Tetragonal Hf2Ta2WRu from first principles

This crystal was derived from Ta4WRu (P4/mmm) by making a 1 + 1 superlattice of Ta and Hf (100) planes.

The geometry is from r2SCAN (VASP, 450 eV cutoff) under symmetry constraints. Values from PBEsol (VASP) and the machine-learned potential MACE-MPA-0 follow a separate relaxation.

Computing times, on virtual CPUs of a shared Intel Xeon server
Method | k-points | One run
r2SCAN (VASP) | 12×12×4 | not given
r2SCAN (GPAW) | 12×12×4 | 1.9 min on 8 CPUs
PBEsol (VASP) | 12×12×4 | not given
OFR2 (VASP) | 12×12×4 | not given
MACE-MPA-0 | n/a | under 1 s on 1 CPU
PBEsol+DMFT (w2dynamics) | 12×12×4 | not given
One run is the wall time to compute the 6-atom cell from scratch, at fixed geometry with those k-points, plus any analysis of its bands, orbitals and charges, which differs between methods. DMFT's k-points and times are for primitive cells, which can have fewer atoms, and one run covers its bands and all the iterations of its loop.

The density of states is a broadened average over interpolated bands, and can be 20% or more from the value at the Fermi level itself.

The crystal is tetragonal, P4/mmm (No. 123), with a = 3.250 Å, c = 10.113 Å. Its sites are Ru 1d (1/2, 1/2, 1/2); Hf 2g (0, 0, 0.3425); Ta 2h (1/2, 1/2, 0.1540); W 1a (0, 0, 0).

Method | Formation energy (eV/atom) | Volume per atom (Å³) | Bulk modulus (GPa) | Density of states within 0.4 eV of E_F (states/eV per atom)
r2SCAN | −0.291 | 17.80 | n/a | 0.89
PBEsol | −0.261 | 17.38 | n/a | 0.92
MACE-MPA-0 | −0.233 | 18.19 | 198 | n/a

It has no band gap in r2SCAN, and the states at the Fermi level are mainly Ta d, Hf d and W d. Dynamical mean-field theory (PBEsol+DMFT in w2dynamics; U = 4.7 eV and J = 0.62 eV on Ru d) describes the paramagnet at 600 K. Such results depend on U and J. The paramagnet is a Fermi liquid. It has a mass enhancement of 1.0 and no large unscreened d moment.

At 0 K, MACE-MPA-0 finds no imaginary vibration in a supercell of 24 atoms.